Relaxed structures: Y3IrPd2Al3

In Y3IrPd2Al3, one Pd atom in 6 was replaced by Pt or Au. All runs used one cell of 27 atoms, in which the atoms and the lattice relaxed.

Y3IrPd2Al3 (P31m), relaxed in r2SCAN:
{"group": "P31m", "cell": {"a": 7.036, "c": 4.133}, "sites": [["Al", "3c", 0, 0.7708, 0.4999], ["Ir", "1a", 0, 0, 0.0001], ["Pd", "2b", "1/3", "2/3", 0.5004], ["Y", "3c", 0, 0.412, 0.9998]]}

Y3IrPd2Al3 (P31m), relaxed in PBEsol:
{"group": "P31m", "cell": {"a": 6.975, "c": 4.106}, "sites": [["Al", "3c", 0, 0.2326, 0.5002], ["Ir", "1a", 0, 0, 0.9998], ["Pd", "2b", "1/3", "2/3", 0.4996], ["Y", "3c", 0, 0.5879, 0.0002]]}

Y3IrPd2Al3 (P31m), relaxed in r2SCAN+SOC:
{"group": "P31m", "cell": {"a": 7.035, "c": 4.132}, "sites": [["Al", "3c", 0, 0.2292, 0.5], ["Ir", "1a", 0, 0, 0.9998], ["Pd", "2b", "1/3", "2/3", 0.4998], ["Y", "3c", 0, 0.5881, 0.0002]]}

Pt substituting for Pd in Y3IrPd2Al3 (P31m), 1 in 6, relaxed in r2SCAN:
{"group": "R3", "cell": {"a": 12.179, "c": 12.399}, "sites": [["Al", "9b", 0.1523, 0.4098, 0.8334], ["Al", "9b", 0.1533, 0.4108, 0.5], ["Al", "9b", 0.1535, 0.4117, 0.1667], ["Ir", "9b", 0.0001, 0.3332, 0.6666], ["Pd", "3a", 0, 0, 0.1666], ["Pd", "3a", 0, 0, 0.8335], ["Pd", "9b", 0.0002, 0.6657, 0.4999], ["Pt", "3a", 0, 0, 0.4997], ["Y", "9b", 0.0582, 0.8629, 0.6654], ["Y", "9b", 0.0585, 0.8629, 0.3343], ["Y", "9b", 0.0589, 0.863, 0.0005]]}

Pt substituting for Pd in Y3IrPd2Al3 (P31m), 1 in 6, relaxed in PBEsol:
{"group": "R3", "cell": {"a": 12.077, "c": 12.314}, "sites": [["Al", "9b", 0.1547, 0.4109, 0.5001], ["Al", "9b", 0.1555, 0.4118, 0.1666], ["Al", "9b", 0.1556, 0.4122, 0.8335], ["Ir", "9b", 0, 0.3335, 0.9999], ["Pd", "3a", 0, 0, 0.5], ["Pd", "3a", 0, 0, 0.8333], ["Pd", "9b", 0.0001, 0.6658, 0.1665], ["Pt", "3a", 0, 0, 0.1664], ["Y", "9b", 0.0583, 0.863, 0.3322], ["Y", "9b", 0.0585, 0.8629, 0.0009], ["Y", "9b", 0.0588, 0.8629, 0.6671]]}

Pt substituting for Pd in Y3IrPd2Al3 (P31m), 1 in 6, relaxed in r2SCAN+SOC:
{"group": "R3", "cell": {"a": 12.177, "c": 12.389}, "sites": [["Al", "9b", 0.152, 0.4097, 0.5], ["Al", "9b", 0.1534, 0.411, 0.1666], ["Al", "9b", 0.1539, 0.4124, 0.8333], ["Ir", "9b", 0.0001, 0.3331, 0.3333], ["Pd", "3a", 0, 0, 0.5005], ["Pd", "3a", 0, 0, 0.8331], ["Pd", "9b", 0.0003, 0.6655, 0.1666], ["Pt", "3a", 0, 0, 0.1663], ["Y", "9b", 0.058, 0.8631, 0.3318], ["Y", "9b", 0.0585, 0.8631, 0.001], ["Y", "9b", 0.0591, 0.8629, 0.6674]]}

Au substituting for Pd in Y3IrPd2Al3 (P31m), 1 in 6, relaxed in r2SCAN:
{"group": "R3", "cell": {"a": 12.197, "c": 12.454}, "sites": [["Al", "9b", 0.1521, 0.4086, 0.1664], ["Al", "9b", 0.1523, 0.4095, 0.8332], ["Al", "9b", 0.1524, 0.4087, 0.5005], ["Au", "3a", 0, 0, 0.4997], ["Ir", "9b", 0.0001, 0.3341, 0], ["Pd", "3a", 0, 0, 0.1659], ["Pd", "3a", 0, 0, 0.834], ["Pd", "9b", 0.0002, 0.667, 0.4999], ["Y", "9b", 0.0586, 0.8613, 0.3308], ["Y", "9b", 0.0593, 0.8634, 0], ["Y", "9b", 0.0595, 0.8621, 0.6692]]}

Au substituting for Pd in Y3IrPd2Al3 (P31m), 1 in 6, relaxed in PBEsol:
{"group": "R3", "cell": {"a": 12.084, "c": 12.384}, "sites": [["Al", "9b", 0.1542, 0.4095, 0.1664], ["Al", "9b", 0.1546, 0.4097, 0.5005], ["Al", "9b", 0.1546, 0.4107, 0.8333], ["Au", "3a", 0, 0, 0.4997], ["Ir", "9b", 0.0001, 0.3339, 0], ["Pd", "3a", 0, 0, 0.1661], ["Pd", "3a", 0, 0, 0.8338], ["Pd", "9b", 0.0001, 0.6671, 0.4999], ["Y", "9b", 0.0585, 0.861, 0.3308], ["Y", "9b", 0.0591, 0.8633, 0], ["Y", "9b", 0.0594, 0.8619, 0.6693]]}

Au substituting for Pd in Y3IrPd2Al3 (P31m), 1 in 6, relaxed in r2SCAN+SOC:
{"group": "R3", "cell": {"a": 12.193, "c": 12.441}, "sites": [["Al", "9b", 0.1521, 0.4094, 0.8332], ["Al", "9b", 0.1525, 0.4088, 0.5005], ["Al", "9b", 0.1525, 0.4092, 0.1664], ["Au", "3a", 0, 0, 0.4997], ["Ir", "9b", 0.0007, 0.3334, 0.3333], ["Pd", "3a", 0, 0, 0.1656], ["Pd", "3a", 0, 0, 0.8344], ["Pd", "9b", 0.0002, 0.6667, 0.4999], ["Y", "9b", 0.0585, 0.8615, 0.3311], ["Y", "9b", 0.0592, 0.8623, 0.6688], ["Y", "9b", 0.0594, 0.8632, 0.0002]]}
